Crystal record: HfWTiN3 (Imm2)

HfWTiN3 was modelled from HfZrTiN3 (Imm2; itself made from HfN by substitution) by replacing Zr by W.

How was it computed?
VASP relaxed the cell in PBEsol, with PBE PAW potentials (N, Ti_sv, Hf_pv, W_sv), a 520 eV cutoff, Gaussian smearing of 0.1 eV. A copy was also relaxed with the machine-learned potential PET-OMat-S.

Computing times, on virtual CPUs of a shared server
Method | k-points | One run
PBEsol (VASP) | 13×13×13 | 4.1 min on 2 CPUs
PET-OMat-S | n/a | under 1 s on 1 CPU
One run is the wall time to compute the 6-atom cell from scratch, at fixed geometry with those k-points, plus any analysis of its bands, orbitals and charges, which differs between methods.

A machine-learned potential finds that this structure, once disturbed, distorts and gains at least 26 meV per atom. The density of states is a broadened average over interpolated bands, and can be 20% or more from the value at the Fermi level itself.

Where are the atoms?
The crystal is orthorhombic (Imm2). Its primitive cell in fractional coordinates:
a, b, c = 3.045, 4.333, 5.356 Å; α, β, γ = 113.86°, 106.51°, 90°
N 0.0051 0.5051 0.0103
N 0.6635 0.1635 0.327
N 0.33 0.83 0.6599
Ti 0.678 0.678 0.356
W 0.327 0.327 0.6539
Hf 0.9964 0.9964 0.9929

What does the calculation predict?
Property | Method and value
Formation energy (eV/atom) | PBEsol gives −1.346, PET-OMat-S gives −1.185
Volume per atom (Å³) | PBEsol gives 10.24, PET-OMat-S gives 10.61
Density of states at E_F (states/eV per atom) | PBEsol gives 0.38

It has no band gap in PBEsol, and the states at the Fermi level are mainly W d and Ti d.

What is known of its stability?
At 0 K, PET-OMat-S finds it unstable, with imaginary vibration at the zone centre (down to 128i cm⁻¹).